Relaxed structures: SiO2

In SiO2, every Si atom was replaced by Ge or Sn. Each began in the structure of SiO2, and the atoms and the lattice relaxed within its symmetry.

SiO2 (I-42d), relaxed in PBEsol+D3 (SIESTA) (doubtful: it relaxed to a cell whose proportions differ from the given one's by over 8%):
{"group": "I-42d", "cell": {"a": 4.611, "c": 7.358}, "sites": [["O", "8d", 0.1528, 0.25, 0.125], ["Si", "4a", 0, 0, 0]]}

SnO2 (I-42d), relaxed in PBEsol (VASP):
{"group": "I-42d", "cell": {"a": 5.791, "c": 7.862}, "sites": [["O", "8d", 0.1504, 0.25, 0.125], ["Sn", "4a", 0, 0, 0]]}
